Relaxed structures: Hf2Zr2WC5

Biaxial strain was applied to Hf2Zr2WC5 in the (0001) plane. Positive strain is tensile. Indices refer to the conventional cell of the ordered crystal (R-3m). The atoms and the rest of the lattice relaxed, so that the only stress is the imposed one.

Hf2Zr2WC5 (R-3m), -1% biaxial strain in the (0001) plane, relaxed in PBEsol (VASP):
{"group": "R-3m", "cell": {"a": 3.198, "c": 39.919}, "sites": [["C", "3a", 0, 0, 0], ["C", "6c", 0, 0, 0.1969], ["C", "6c", 0, 0, 0.4026], ["Hf", "6c", 0, 0, 0.1023], ["W", "3b", 0, 0, 0.5], ["Zr", "6c", 0, 0, 0.299]]}

Hf2Zr2WC5 (R-3m), -0.5% biaxial strain in the (0001) plane, relaxed in PBEsol (VASP):
{"group": "R-3m", "cell": {"a": 3.214, "c": 39.789}, "sites": [["C", "3a", 0, 0, 0], ["C", "6c", 0, 0, 0.1968], ["C", "6c", 0, 0, 0.4026], ["Hf", "6c", 0, 0, 0.1024], ["W", "3b", 0, 0, 0.5], ["Zr", "6c", 0, 0, 0.299]]}

Hf2Zr2WC5 (R-3m), +0.5% biaxial strain in the (0001) plane, relaxed in PBEsol (VASP):
{"group": "R-3m", "cell": {"a": 3.246, "c": 39.527}, "sites": [["C", "3a", 0, 0, 0], ["C", "6c", 0, 0, 0.1967], ["C", "6c", 0, 0, 0.4027], ["Hf", "6c", 0, 0, 0.1025], ["W", "3b", 0, 0, 0.5], ["Zr", "6c", 0, 0, 0.2989]]}

Hf2Zr2WC5 (R-3m), +1% biaxial strain in the (0001) plane, relaxed in PBEsol (VASP):
{"group": "R-3m", "cell": {"a": 3.262, "c": 39.398}, "sites": [["C", "3a", 0, 0, 0], ["C", "6c", 0, 0, 0.1966], ["C", "6c", 0, 0, 0.4027], ["Hf", "6c", 0, 0, 0.1025], ["W", "3b", 0, 0, 0.5], ["Zr", "6c", 0, 0, 0.2989]]}

Hf2Zr2WC5 (R-3m), +1% biaxial strain in the (0001) plane, other dimensions held, relaxed in PBEsol (VASP):
{"group": "R-3m", "cell": {"a": 3.262, "c": 39.657}, "sites": [["C", "3a", 0, 0, 0], ["C", "6c", 0, 0, 0.1966], ["C", "6c", 0, 0, 0.4027], ["Hf", "6c", 0, 0, 0.1025], ["W", "3b", 0, 0, 0.5], ["Zr", "6c", 0, 0, 0.2989]]}
